Monoclinic NbTiRu2O8 from first principles

This crystal was derived from WTiRu2O8 (P2/m; itself made from RuO2 by substitution) by replacing W by Nb.

PBEsol: plane-wave DFT (VASP), gave the structure
PET-MAD-S 1.6: machine-learned potential, relaxed for itself
LAK: meta-GGA DFT (VASP), at the PBEsol geometry

Computing times, on virtual CPUs of a shared server
Method | k-points | One run
PBEsol (VASP) | 7×12×4 | 85 s on 8 CPUs
LAK (VASP) | 7×12×4 | 3.4 min on 12 CPUs
PET-MAD-S 1.6 | n/a | under 1 s on 1 CPU
One run is the wall time to compute the 12-atom cell from scratch, at fixed geometry with those k-points, plus any analysis of its bands, orbitals and charges, which differs between methods.

The density of states is a broadened average over interpolated bands, and can be 20% or more from the value at the Fermi level itself.

data_NbTiRu2O8
_symmetry_space_group_name_H-M 'P2/m'
_symmetry_Int_Tables_number 10
_cell_length_a 4.597
_cell_length_b 3.059
_cell_length_c 9.167
_cell_angle_alpha 90
_cell_angle_beta 90.42
_cell_angle_gamma 90
loop_
_atom_site_label
_atom_site_fract_x
_atom_site_fract_y
_atom_site_fract_z
O1 0.1978 0.5 0.4013
O2 0.8114 0.5 0.0962
O3 0.3049 0 0.6546
O4 0.3121 0 0.1509
Ti1 0 0 0
Ru1 0.505 0.5 0.2416
Nb1 0 0 0.5

At 0 K, PET-MAD-S 1.6 finds it unstable, with imaginary vibration at the zone centre (down to 120i cm⁻¹).

Formation energy (eV/atom): PBEsol gives −1.994
Volume per atom (Å³): PBEsol gives 10.74, PET-MAD-S 1.6 gives 10.82
Bulk modulus (GPa): PET-MAD-S 1.6 gives 218
Density of states within 0.4 eV of E_F (states/eV per atom): PBEsol gives 0.65, LAK gives 0.56

It has no band gap in PBEsol, and the states at the Fermi level are mainly Ru d and O p.